CaZn2AlSi (Imm2)

The starting structure is a calculated one from the Alexandria database (agm005003351).

How was it computed?
Our DFT code relaxed the cell in r2SCAN, with our DFT code's soft PAW datasets, plane waves to 500 eV, Gaussian smearing of 0.1 eV. A copy was also relaxed with the hybrid HSE06 (our DFT code).

Computing times, on virtual CPUs of a shared AMD EPYC server
Method | k-points | One run
r2SCAN (our DFT code) | 9×9×9 | 55 s on 1 CPU
r2SCAN+rVV10 (our DFT code) | 9×9×9 | 34 s on 1 CPU
r2SCAN-L (VASP) | 9×9×9 | not given
HSEsol (our DFT code) | 7×7×7 | 84 s on 2 CPUs
HSE06 (our DFT code) | 7×7×7 | 85 s on 2 CPUs
One run is the wall time to compute the 5-atom cell from scratch, at fixed geometry with those k-points, plus any analysis of its bands, orbitals and charges, which differs between methods.

The plasma energy is the unscreened one, from the bands' slopes on the Fermi surface, which was sampled on a fine grid of its own, and not on the k-mesh. It is not the plasmon's energy, which is shifted by transitions between bands. Among metals that have been measured, Drude fits to optical data mostly come within 10% of such values for simple and noble metals. They are up to about 40% lower for transition metals and their compounds, and lower still for strongly correlated ones. The mean over directions is a root mean square. The resistivity is only the part that phonons cause in a perfect, ordered crystal, by the Boltzmann equation with harmonic phonons and no thermal expansion. In tests, half of 74 compounds measured 1.1 to 2 times r2SCAN's value, or 1.2 to 2.1 times PBEsol's, in part from their defects. A quarter measured more, carbides often several times as much, and a few about a third less than was computed. The mean over directions is the inverse of the mean conductivity, and is near a polycrystal's value. HSE06 tends to make a metal's bands too wide and its moments too large, so a GGA is often nearer to measurement.

What does the calculation predict?
Property | Method and value
Formation energy (eV/atom) | r2SCAN gives −0.370, HSE06 gives −0.323
Volume per atom (Å³) | r2SCAN gives 18.23, HSE06 gives 18.66
Resistivity from phonons at 300 K (mean over directions), in μΩ cm | r2SCAN gives 12.1
Drude plasma energy (mean over directions), in eV | r2SCAN gives 4.84

It has no band gap in r2SCAN. It has none in HSEsol or HSE06 either.

What is known of its stability?
At 0 K, r2SCAN finds no imaginary vibration in a supercell of 320 atoms.

Where are the atoms?
{"space_group": "Imm2 (No. 44)", "abc_angstrom": [4.046, 4.123, 10.924], "angles": [90, 90, 90], "sites": [["Al", "2b", 0.5, 0, 0.2517], ["Si", "2a", 0, 0, 0.3944], ["Ca", "2a", 0, 0, 0.0013], ["Zn", "2a", 0, 0, 0.6145], ["Zn", "2b", 0, 0.5, 0.2549]]}